Computed properties of Sc5N4P (I4/m)

The starting structure is that of ScN (Fm-3m), with 1/5 of the N replaced by P in one ordered arrangement.

Method
PBE: plane-wave DFT (VASP), gave the structure
PET-MAD-S 1.6: machine-learned potential, relaxed for itself

Computing times, on virtual CPUs of a shared server
Method | k-points | One run
PBE (VASP) | 8×8×8 | 2.4 min on 6 CPUs
PET-MAD-S 1.6 | n/a | under 1 s on 1 CPU
One run is the wall time to compute the 10-atom cell from scratch, at fixed geometry with those k-points, plus any analysis of its bands, orbitals and charges, which differs between methods.

The density of states is a broadened average over interpolated bands, and can be 20% or more from the value at the Fermi level itself. The formation energy's elemental references include orthorhombic P.

Structure
The crystal is tetragonal (I4/m). Its primitive cell in fractional coordinates:
a, b, c = 5.741, 5.741, 5.741 Å; α, β, γ = 99.9°, 99.9°, 131.01°
N 0.1012 0.3026 0.4038
N 0.6974 0.1012 0.7986
N 0.3026 0.8988 0.2014
N 0.8988 0.6974 0.5962
P 0.5 0.5 0
Sc 0 0 0
Sc 0.6131 0.8201 0.4333
Sc 0.1799 0.6131 0.793
Sc 0.8201 0.3869 0.207
Sc 0.3869 0.1799 0.5667

Properties
Method | Formation energy (eV/atom) | Volume per atom (Å³) | Bulk modulus (GPa) | Density of states at E_F (states/eV per atom)
PBE | −1.636 | 12.99 | n/a | 0.06
PET-MAD-S 1.6 | −1.926 | 12.75 | 159 | n/a

It has no band gap in PBE, and the states at the Fermi level are mainly Sc d and N p.

Stability
At 0 K, PET-MAD-S 1.6 finds no imaginary vibration in a supercell of 80 atoms.